Magnetic moments of Na2MnP2O7 (Imma)

The starting structure is that of Li2PdP2O7 (Imma), with Pd replaced by Mn, and Li replaced by Na.

VASP relaxed the atoms and the lattice in PBE+U, with PBE PAW potentials (O, Na_pv, P, Mn_pv), a 520 eV cutoff, Gaussian smearing of 0.05 eV, U = 3.9 eV on Mn d and 4×4×4 k-points along the computed cell's own vectors. r2SCAN was run once at that geometry, with no U, from the same starting spins. The spins are collinear and spin–orbit coupling is left out, so no moment has an orbital part. An atom's moment is the part within a sphere round it, so the atoms' moments needn't add up to the cell's. In a test, such moments on V to Ni lay typically 0.2 to 0.4 μB from measured ordered moments. In a test, a search of spin orders like the one below ended with antiparallel spins for three in four known antiferromagnets, and with parallel ones for seven in eight ferromagnets.

Computing times, on virtual CPUs of a shared Intel Xeon server
Method | k-points | Work | Runs | Total CPU time
PBE+U (VASP) | 4×4×4 | 1 cell of 24 atoms, relaxed | 6 | 2.8 h
r2SCAN (VASP) | 4×4×4 | 1 cell of 24 atoms, fixed geometry | 1 | 1.7 h
A total includes any relaxation, mostly from another method's geometry, and further runs for band edges, spin states, other properties or references, whose cells and meshes can differ.

The PBE+U formation energy is against the pure elements, each relaxed by the same method but with no U on Mn. It includes the fitted corrections of Wang et al. (2021) that the Materials Project uses: −0.687 eV for each O and −1.668 eV for each Mn. In a test on known compounds, such values lay typically 0.05 eV per atom from measured enthalpies, and over 0.18 in one case of ten. It doesn't show whether the crystal is stable against other compounds.

The crystal is orthorhombic (Imma). Its 24-atom cell in JSON:
{"lattice_angstrom": [[-4.1676, 6.9104, 3.302], [4.1676, -6.9104, 3.302], [4.1676, 6.9104, -3.302]], "species": ["O", "O", "O", "O", "O", "O", "O", "O", "O", "O", "O", "O", "O", "O", "Na", "Na", "Na", "Na", "P", "P", "P", "P", "Mn", "Mn"], "fractional": [[0.7094, 0.4157, 0.9872], [0.9285, 0.4157, 0.2063], [0.0715, 0.2778, 0.4872], [0.4248, 0.6748, 0.75], [0.5752, 0.3252, 0.25], [0.6617, 0.7317, 0.93], [0.2906, 0.2778, 0.7063], [0.7094, 0.7222, 0.2937], [0.3383, 0.2683, 0.07], [0.0715, 0.5843, 0.7937], [0.6982, 0.2683, 0.43], [0.9285, 0.7222, 0.5128], [0.3018, 0.7317, 0.57], [0.2906, 0.5843, 0.0128], [0.7532, 0.0, 0.2532], [0.2468, 0.0, 0.7468], [0.7532, 0.5, 0.7532], [0.2468, 0.5, 0.2468], [0.5802, 0.4359, 0.1443], [0.7916, 0.4359, 0.3557], [0.4198, 0.5641, 0.8557], [0.2084, 0.5641, 0.6443], [0.0, 0.5, 0.0], [0.0, 0.0, 0.5]]}

Spin moments in μB, in the same order of atoms:
PBE+U: 0.02 0.02 −0.02 0.00 0.00 0.00 −0.02 −0.02 0.00 0.02 0.00 −0.02 0.00 0.02 0.00 0.00 0.00 0.00 0.00 0.00 0.00 0.00 4.62 −4.62
r2SCAN: 0.03 0.03 −0.03 0.00 0.00 0.00 −0.03 −0.03 0.00 0.03 0.00 −0.03 0.00 0.03 0.00 0.00 0.00 0.00 0.00 0.00 0.00 0.00 4.54 −4.54

Net spin moment of the 24-atom cell: PBE+U gives 0.00 μB, r2SCAN gives 0.00 μB
Formation energy: PBE+U gives −2.559 eV/atom
Volume: PBE+U gives 15.85 Å³ per atom

In PBE+U the state given has antiparallel spins that cancel, and a gap at the computed k-points. Its spins started with sizes of 5 μB on Mn. The crystal was first relaxed from a start with parallel spins, and one other pattern of signs was then tried at that geometry. That lay 5 meV per atom of Mn below the first state, so it was relaxed in its turn and is the one given. The first had parallel spins, with a net moment of 10.00 μB for this cell. So small a difference leaves the true order open. The relaxation kept the symmetry of the atoms and their starting spins. Any distortions of under 0.02 Å were then averaged out.